Relaxed structures: Mg3Sc2SiO8

One point defect at a time was put into Mg3Sc2SiO8: Mg vacancy (site 2 of 3); Mg-on-Sc antisite (site 1 of 2). The perfect cell has 28 atoms. Its lattice was held, and the atoms relaxed.

A neutral Mg vacancy (site 2 of 3) in Mg3Sc2SiO8 (Cm), 28-atom cell, spin-polarized, relaxed in HSE06:
27
Lattice="0 6.4719 0 0.6204 -3.2359 -5.6752 -8.2893 -1.618 0.0175" pbc="T T T"
O -4.695 -1.57 -5.179
O -4.638 1.532 -5.18
Mg -2.354 -1.666 -4.917
Mg -2.286 1.746 -4.925
O -0.396 -1.615 -4.796
O -0.33 1.589 -4.756
O -6.675 1.673 -3.689
Si -4.969 1.566 -3.569
O -6.573 -1.742 -3.501
Si -4.889 -1.53 -3.548
O -3.263 -1.475 -3.173
O -3.278 1.63 -3.162
Sc -7.81 -0.004 -2.769
O -4.89 3.123 -2.783
Sc -7.971 3.198 -2.802
O -5.125 0.054 -2.736
Mg -2.632 0.042 -2.127
O -0.697 0.015 -2.065
O -0.586 3.176 -2.029
O -7.187 3.24 -0.868
O -7.158 -0.045 -0.793
Mg -5.257 3.216 -0.71
Mg -5.232 -0.009 -0.559
O -3.266 0.03 -0.345
O -3.282 3.286 -0.207
Sc -8.246 1.59 -0.089
Sc -8.229 4.842 -0.02

A neutral Mg vacancy (site 2 of 3) in Mg3Sc2SiO8 (Cm), 28-atom cell, spin-polarized, relaxed in PBEsol:
27
Lattice="0 6.4753 0 0.6204 -3.2377 -5.6696 -8.3004 -1.6188 0.0162" pbc="T T T"
O -4.715 -1.578 -5.17
O -4.763 1.577 -5.189
Mg -2.333 -1.666 -4.942
Mg -2.269 1.692 -4.941
O -0.367 -1.635 -4.778
O -0.306 1.625 -4.75
O -6.659 -1.677 -3.587
O -6.671 1.667 -3.618
Si -4.934 -1.598 -3.523
Si -4.934 1.596 -3.534
O -3.269 -1.535 -3.173
O -3.263 1.542 -3.224
Sc -7.84 0.006 -2.767
Sc -7.953 3.218 -2.791
O -4.975 3.224 -2.785
O -5.13 0.014 -2.712
Mg -2.624 0.021 -2.146
O -0.674 0.015 -2.04
O -0.602 3.205 -2.025
O -7.178 3.234 -0.861
O -7.177 -0.006 -0.797
Mg -5.208 3.233 -0.696
Mg -5.234 0.004 -0.589
O -3.274 0.003 -0.35
O -3.278 3.26 -0.197
Sc -8.28 1.609 -0.06
Sc -8.178 4.851 -0.005

A neutral Mg vacancy (site 2 of 3) in Mg3Sc2SiO8 (Cm), 28-atom cell, spin-polarized, relaxed in r2SCAN:
27
Lattice="0 6.476 0 0.6207 -3.238 -5.6747 -8.2978 -1.619 0.0169" pbc="T T T"
O -4.68 -1.569 -5.18
O -4.681 1.55 -5.183
Mg -2.36 -1.673 -4.936
Mg -2.284 1.724 -4.915
O -0.4 -1.625 -4.791
O -0.324 1.611 -4.749
O -6.628 -1.704 -3.579
Si -4.935 1.578 -3.55
O -6.658 1.684 -3.644
Si -4.913 -1.574 -3.543
O -3.265 -1.518 -3.167
O -3.267 1.56 -3.184
Sc -7.823 0.006 -2.764
Sc -7.978 3.208 -2.797
O -4.948 3.214 -2.807
O -5.134 0.023 -2.731
Mg -2.627 0.021 -2.134
O -0.689 0.018 -2.051
O -0.609 3.19 -2.023
O -7.182 3.243 -0.867
O -7.161 -0.026 -0.787
Mg -5.244 3.23 -0.709
Mg -5.228 -0.006 -0.574
O -3.266 0.008 -0.346
O -3.28 3.281 -0.212
Sc -8.263 1.601 -0.063
Sc -8.219 4.851 -0.014

A neutral Mg-on-Sc antisite (site 1 of 2) in Mg3Sc2SiO8 (Cm), 28-atom cell, spin-polarized, relaxed in HSE06:
28
Lattice="0 6.4719 0 0.6204 -3.2359 -5.6752 -8.2893 -1.618 0.0175" pbc="T T T"
Mg -7.452 1.615 -5.442
O -4.766 -1.622 -5.16
Mg -2.288 -1.624 -5.061
O -4.692 1.625 -5.11
Mg -2.318 1.625 -5.043
O -0.345 -1.588 -4.699
O -0.366 1.592 -4.709
O -6.646 -1.597 -3.556
Si -4.928 -1.631 -3.528
O -6.62 1.596 -3.526
Si -4.891 1.63 -3.492
O -3.191 -1.65 -3.245
O -3.168 1.649 -3.186
Sc -7.826 0.038 -2.791
Sc -7.771 3.199 -2.786
O -4.929 -0.005 -2.716
O -5.002 3.24 -2.716
O -0.819 -0.021 -2.366
Mg -2.81 -0.015 -2.236
Mg -2.63 3.251 -2.193
O -0.68 3.246 -2.038
O -7.253 -0.074 -0.836
O -7.242 3.309 -0.824
Mg -5.285 -0.017 -0.569
Mg -5.266 3.255 -0.566
O -3.262 -0.001 -0.399
O -3.263 3.238 -0.39
Sc -8.234 1.625 0.008

A neutral Mg-on-Sc antisite (site 1 of 2) in Mg3Sc2SiO8 (Cm), 28-atom cell, spin-polarized, relaxed in PBEsol:
28
Lattice="0 6.4753 0 0.6204 -3.2377 -5.6696 -8.3004 -1.6188 0.0162" pbc="T T T"
Mg -7.597 1.619 -5.611
O -4.74 -1.621 -5.152
Mg -2.288 -1.622 -5.052
O -4.694 1.623 -5.118
Mg -2.326 1.62 -5.023
O -0.35 -1.602 -4.737
O -0.371 1.598 -4.734
O -6.66 -1.614 -3.583
Si -4.933 -1.62 -3.503
O -6.646 1.614 -3.525
Si -4.935 1.619 -3.486
O -3.174 -1.625 -3.24
O -3.188 1.623 -3.18
Sc -7.895 -0.001 -2.785
Sc -7.883 3.24 -2.784
O -4.956 -0.021 -2.7
O -4.969 3.258 -2.696
Mg -2.662 -0.01 -2.209
Mg -2.661 3.247 -2.202
O -0.714 -0.003 -2.147
O -0.709 3.242 -2.043
O -7.22 -0.009 -0.828
O -7.22 3.25 -0.821
Mg -5.274 -0.015 -0.596
Mg -5.274 3.255 -0.589
O -3.273 -0.003 -0.389
O -3.273 3.239 -0.383
Sc -8.235 1.621 -0.003

A neutral Mg-on-Sc antisite (site 1 of 2) in Mg3Sc2SiO8 (Cm), 28-atom cell, spin-polarized, relaxed in r2SCAN:
28
Lattice="0 6.476 0 0.6207 -3.238 -5.6747 -8.2978 -1.619 0.0169" pbc="T T T"
Mg -7.53 1.619 -5.511
O -4.747 -1.622 -5.161
Mg -2.299 -1.624 -5.062
O -4.678 1.62 -5.116
Mg -2.341 1.62 -5.035
O -0.358 -1.603 -4.726
O -0.383 1.599 -4.727
O -6.653 -1.604 -3.584
Si -4.931 -1.621 -3.519
O -6.635 1.607 -3.542
Si -4.916 1.623 -3.494
O -3.182 -1.635 -3.245
O -3.18 1.636 -3.179
Sc -7.87 0.012 -2.785
Sc -7.839 3.229 -2.784
O -4.946 -0.014 -2.708
O -4.988 3.254 -2.71
Mg -2.716 -0.012 -2.222
O -0.753 -0.008 -2.246
Mg -2.65 3.251 -2.201
O -0.699 3.247 -2.039
O -7.234 -0.046 -0.82
O -7.231 3.288 -0.811
Mg -5.272 -0.021 -0.585
Mg -5.264 3.256 -0.583
O -3.265 -0.004 -0.396
O -3.266 3.237 -0.39
Sc -8.246 1.623 0.005
